Relaxed structures: Mg4IrPtIn2

In Mg4IrPtIn2, every Pt atom was replaced by Ni, Pd or Au. Each began in the structure of Mg4IrPtIn2, and the atoms and the lattice relaxed within its symmetry.

Mg4IrPtIn2 (P-6m2), relaxed in PBEsol (our DFT code):
{"group": "P-6m2", "cell": {"a": 4.605, "c": 8.378}, "sites": [["In", "1e", "2/3", "1/3", 0], ["In", "1f", "2/3", "1/3", 0.5], ["Ir", "1a", 0, 0, 0], ["Mg", "2g", 0, 0, 0.324], ["Mg", "2h", "1/3", "2/3", 0.1702], ["Pt", "1d", "1/3", "2/3", 0.5]]}

Mg4IrPtIn2 (P-6m2), relaxed in vdW-DF3-opt1 (Quantum ESPRESSO):
{"group": "P-6m2", "cell": {"a": 4.613, "c": 8.354}, "sites": [["In", "1e", "2/3", "1/3", 0], ["In", "1f", "2/3", "1/3", 0.5], ["Ir", "1a", 0, 0, 0], ["Mg", "2g", 0, 0, 0.3237], ["Mg", "2h", "1/3", "2/3", 0.1704], ["Pt", "1d", "1/3", "2/3", 0.5]]}

Mg4IrPtIn2 (P-6m2), relaxed in LDA (VASP):
{"group": "P-6m2", "cell": {"a": 4.568, "c": 8.286}, "sites": [["In", "1e", "2/3", "1/3", 0], ["In", "1f", "2/3", "1/3", 0.5], ["Ir", "1a", 0, 0, 0], ["Mg", "2g", 0, 0, 0.3245], ["Mg", "2h", "1/3", "2/3", 0.1702], ["Pt", "1d", "1/3", "2/3", 0.5]]}

Mg4IrPtIn2 (P-6m2), relaxed in HSE06 (our DFT code):
{"group": "P-6m2", "cell": {"a": 4.621, "c": 8.414}, "sites": [["In", "1e", "2/3", "1/3", 0], ["In", "1f", "2/3", "1/3", 0.5], ["Ir", "1a", 0, 0, 0], ["Mg", "2g", 0, 0, 0.3232], ["Mg", "2h", "1/3", "2/3", 0.1699], ["Pt", "1d", "1/3", "2/3", 0.5]]}

Mg4IrPtIn2 (P-6m2), relaxed in optB88-vdW (SIESTA):
{"group": "P-6m2", "cell": {"a": 4.682, "c": 8.412}, "sites": [["In", "1e", "2/3", "1/3", 0], ["In", "1f", "2/3", "1/3", 0.5], ["Ir", "1a", 0, 0, 0], ["Mg", "2g", 0, 0, 0.3228], ["Mg", "2h", "1/3", "2/3", 0.1713], ["Pt", "1d", "1/3", "2/3", 0.5]]}

Mg4IrNiIn2 (P-6m2), relaxed in PBEsol (our DFT code):
{"group": "P-6m2", "cell": {"a": 4.544, "c": 8.357}, "sites": [["In", "1e", "2/3", "1/3", 0], ["In", "1f", "2/3", "1/3", 0.5], ["Ir", "1a", 0, 0, 0], ["Mg", "2g", 0, 0, 0.3259], ["Mg", "2h", "1/3", "2/3", 0.1726], ["Ni", "1d", "1/3", "2/3", 0.5]]}

Mg4IrNiIn2 (P-6m2), relaxed in vdW-DF3-opt1 (Quantum ESPRESSO):
{"group": "P-6m2", "cell": {"a": 4.547, "c": 8.326}, "sites": [["In", "1e", "2/3", "1/3", 0], ["In", "1f", "2/3", "1/3", 0.5], ["Ir", "1a", 0, 0, 0], ["Mg", "2g", 0, 0, 0.3259], ["Mg", "2h", "1/3", "2/3", 0.1734], ["Ni", "1d", "1/3", "2/3", 0.5]]}

Mg4IrNiIn2 (P-6m2), relaxed in LDA (VASP):
{"group": "P-6m2", "cell": {"a": 4.503, "c": 8.253}, "sites": [["In", "1e", "2/3", "1/3", 0], ["In", "1f", "2/3", "1/3", 0.5], ["Ir", "1a", 0, 0, 0], ["Mg", "2g", 0, 0, 0.3266], ["Mg", "2h", "1/3", "2/3", 0.1733], ["Ni", "1d", "1/3", "2/3", 0.5]]}

Mg4IrNiIn2 (P-6m2), relaxed in HSE06 (our DFT code):
{"group": "P-6m2", "cell": {"a": 4.568, "c": 8.374}, "sites": [["In", "1e", "2/3", "1/3", 0], ["In", "1f", "2/3", "1/3", 0.5], ["Ir", "1a", 0, 0, 0], ["Mg", "2g", 0, 0, 0.325], ["Mg", "2h", "1/3", "2/3", 0.1723], ["Ni", "1d", "1/3", "2/3", 0.5]]}

Mg4IrNiIn2 (P-6m2), relaxed in optB88-vdW (SIESTA):
{"group": "P-6m2", "cell": {"a": 4.617, "c": 8.38}, "sites": [["In", "1e", "2/3", "1/3", 0], ["In", "1f", "2/3", "1/3", 0.5], ["Ir", "1a", 0, 0, 0], ["Mg", "2g", 0, 0, 0.3249], ["Mg", "2h", "1/3", "2/3", 0.1744], ["Ni", "1d", "1/3", "2/3", 0.5]]}

Mg4IrPdIn2 (P-6m2), relaxed in r2SCAN (our DFT code):
{"group": "P-6m2", "cell": {"a": 4.621, "c": 8.454}, "sites": [["In", "1e", "2/3", "1/3", 0], ["In", "1f", "2/3", "1/3", 0.5], ["Ir", "1a", 0, 0, 0], ["Mg", "2g", 0, 0, 0.3223], ["Mg", "2h", "1/3", "2/3", 0.1677], ["Pd", "1d", "1/3", "2/3", 0.5]]}

Mg4IrPdIn2 (P-6m2), relaxed in PBEsol (our DFT code):
{"group": "P-6m2", "cell": {"a": 4.603, "c": 8.419}, "sites": [["In", "1e", "2/3", "1/3", 0], ["In", "1f", "2/3", "1/3", 0.5], ["Ir", "1a", 0, 0, 0], ["Mg", "2g", 0, 0, 0.3225], ["Mg", "2h", "1/3", "2/3", 0.1685], ["Pd", "1d", "1/3", "2/3", 0.5]]}

Mg4IrPdIn2 (P-6m2), relaxed in vdW-DF3-opt1 (Quantum ESPRESSO):
{"group": "P-6m2", "cell": {"a": 4.61, "c": 8.395}, "sites": [["In", "1e", "2/3", "1/3", 0], ["In", "1f", "2/3", "1/3", 0.5], ["Ir", "1a", 0, 0, 0], ["Mg", "2g", 0, 0, 0.3223], ["Mg", "2h", "1/3", "2/3", 0.1689], ["Pd", "1d", "1/3", "2/3", 0.5]]}

Mg4IrPdIn2 (P-6m2), relaxed in LDA (VASP):
{"group": "P-6m2", "cell": {"a": 4.563, "c": 8.32}, "sites": [["In", "1e", "2/3", "1/3", 0], ["In", "1f", "2/3", "1/3", 0.5], ["Ir", "1a", 0, 0, 0], ["Mg", "2g", 0, 0, 0.3232], ["Mg", "2h", "1/3", "2/3", 0.1689], ["Pd", "1d", "1/3", "2/3", 0.5]]}

Mg4IrPdIn2 (P-6m2), relaxed in HSE06 (our DFT code):
{"group": "P-6m2", "cell": {"a": 4.632, "c": 8.423}, "sites": [["In", "1e", "2/3", "1/3", 0], ["In", "1f", "2/3", "1/3", 0.5], ["Ir", "1a", 0, 0, 0], ["Mg", "2g", 0, 0, 0.3216], ["Mg", "2h", "1/3", "2/3", 0.168], ["Pd", "1d", "1/3", "2/3", 0.5]]}

Mg4IrPdIn2 (P-6m2), relaxed in optB88-vdW (SIESTA):
{"group": "P-6m2", "cell": {"a": 4.682, "c": 8.456}, "sites": [["In", "1e", "2/3", "1/3", 0], ["In", "1f", "2/3", "1/3", 0.5], ["Ir", "1a", 0, 0, 0], ["Mg", "2g", 0, 0, 0.3212], ["Mg", "2h", "1/3", "2/3", 0.1695], ["Pd", "1d", "1/3", "2/3", 0.5]]}

Mg4IrAuIn2 (P-6m2), relaxed in PBEsol (our DFT code):
{"group": "P-6m2", "cell": {"a": 4.628, "c": 8.54}, "sites": [["Au", "1d", "1/3", "2/3", 0.5], ["In", "1e", "2/3", "1/3", 0], ["In", "1f", "2/3", "1/3", 0.5], ["Ir", "1a", 0, 0, 0], ["Mg", "2g", 0, 0, 0.3162], ["Mg", "2h", "1/3", "2/3", 0.1638]]}

Mg4IrAuIn2 (P-6m2), relaxed in vdW-DF3-opt1 (Quantum ESPRESSO):
{"group": "P-6m2", "cell": {"a": 4.634, "c": 8.521}, "sites": [["Au", "1d", "1/3", "2/3", 0.5], ["In", "1e", "2/3", "1/3", 0], ["In", "1f", "2/3", "1/3", 0.5], ["Ir", "1a", 0, 0, 0], ["Mg", "2g", 0, 0, 0.3158], ["Mg", "2h", "1/3", "2/3", 0.1641]]}

Mg4IrAuIn2 (P-6m2), relaxed in LDA (VASP):
{"group": "P-6m2", "cell": {"a": 4.587, "c": 8.447}, "sites": [["Au", "1d", "1/3", "2/3", 0.5], ["In", "1e", "2/3", "1/3", 0], ["In", "1f", "2/3", "1/3", 0.5], ["Ir", "1a", 0, 0, 0], ["Mg", "2g", 0, 0, 0.3167], ["Mg", "2h", "1/3", "2/3", 0.1639]]}

Mg4IrAuIn2 (P-6m2), relaxed in HSE06 (our DFT code):
{"group": "P-6m2", "cell": {"a": 4.656, "c": 8.541}, "sites": [["Au", "1d", "1/3", "2/3", 0.5], ["In", "1e", "2/3", "1/3", 0], ["In", "1f", "2/3", "1/3", 0.5], ["Ir", "1a", 0, 0, 0], ["Mg", "2g", 0, 0, 0.3158], ["Mg", "2h", "1/3", "2/3", 0.1641]]}

Mg4IrAuIn2 (P-6m2), relaxed in optB88-vdW (SIESTA):
{"group": "P-6m2", "cell": {"a": 4.705, "c": 8.581}, "sites": [["Au", "1d", "1/3", "2/3", 0.5], ["In", "1e", "2/3", "1/3", 0], ["In", "1f", "2/3", "1/3", 0.5], ["Ir", "1a", 0, 0, 0], ["Mg", "2g", 0, 0, 0.315], ["Mg", "2h", "1/3", "2/3", 0.1652]]}

Mg4IrNiIn2 (P-6m2), held on the lattice of Mg4IrPtIn2, relaxed in r2SCAN (our DFT code):
{"group": "P-6m2", "cell": {"a": 4.621, "c": 8.399}, "sites": [["In", "1e", "2/3", "1/3", 0], ["In", "1f", "2/3", "1/3", 0.5], ["Ir", "1a", 0, 0, 0], ["Mg", "2g", 0, 0, 0.3254], ["Mg", "2h", "1/3", "2/3", 0.1715], ["Ni", "1d", "1/3", "2/3", 0.5]]}

Mg4IrNiIn2 (P-6m2), held on the lattice of Mg4IrPtIn2, relaxed in PBEsol (our DFT code):
{"group": "P-6m2", "cell": {"a": 4.605, "c": 8.378}, "sites": [["In", "1e", "2/3", "1/3", 0], ["In", "1f", "2/3", "1/3", 0.5], ["Ir", "1a", 0, 0, 0], ["Mg", "2g", 0, 0, 0.3253], ["Mg", "2h", "1/3", "2/3", 0.1722], ["Ni", "1d", "1/3", "2/3", 0.5]]}

Mg4IrNiIn2 (P-6m2), held on the lattice of Mg4IrPtIn2, relaxed in vdW-DF3-opt1 (Quantum ESPRESSO):
{"group": "P-6m2", "cell": {"a": 4.613, "c": 8.354}, "sites": [["In", "1e", "2/3", "1/3", 0], ["In", "1f", "2/3", "1/3", 0.5], ["Ir", "1a", 0, 0, 0], ["Mg", "2g", 0, 0, 0.3253], ["Mg", "2h", "1/3", "2/3", 0.173], ["Ni", "1d", "1/3", "2/3", 0.5]]}

Mg4IrNiIn2 (P-6m2), held on the lattice of Mg4IrPtIn2, relaxed in LDA (VASP):
{"group": "P-6m2", "cell": {"a": 4.568, "c": 8.286}, "sites": [["In", "1e", "2/3", "1/3", 0], ["In", "1f", "2/3", "1/3", 0.5], ["Ir", "1a", 0, 0, 0], ["Mg", "2g", 0, 0, 0.326], ["Mg", "2h", "1/3", "2/3", 0.1727], ["Ni", "1d", "1/3", "2/3", 0.5]]}

Mg4IrNiIn2 (P-6m2), held on the lattice of Mg4IrPtIn2, relaxed in HSE06 (our DFT code):
{"group": "P-6m2", "cell": {"a": 4.621, "c": 8.414}, "sites": [["In", "1e", "2/3", "1/3", 0], ["In", "1f", "2/3", "1/3", 0.5], ["Ir", "1a", 0, 0, 0], ["Mg", "2g", 0, 0, 0.3241], ["Mg", "2h", "1/3", "2/3", 0.1715], ["Ni", "1d", "1/3", "2/3", 0.5]]}

Mg4IrNiIn2 (P-6m2), held on the lattice of Mg4IrPtIn2, relaxed in optB88-vdW (SIESTA):
{"group": "P-6m2", "cell": {"a": 4.682, "c": 8.412}, "sites": [["In", "1e", "2/3", "1/3", 0], ["In", "1f", "2/3", "1/3", 0.5], ["Ir", "1a", 0, 0, 0], ["Mg", "2g", 0, 0, 0.3241], ["Mg", "2h", "1/3", "2/3", 0.1742], ["Ni", "1d", "1/3", "2/3", 0.5]]}
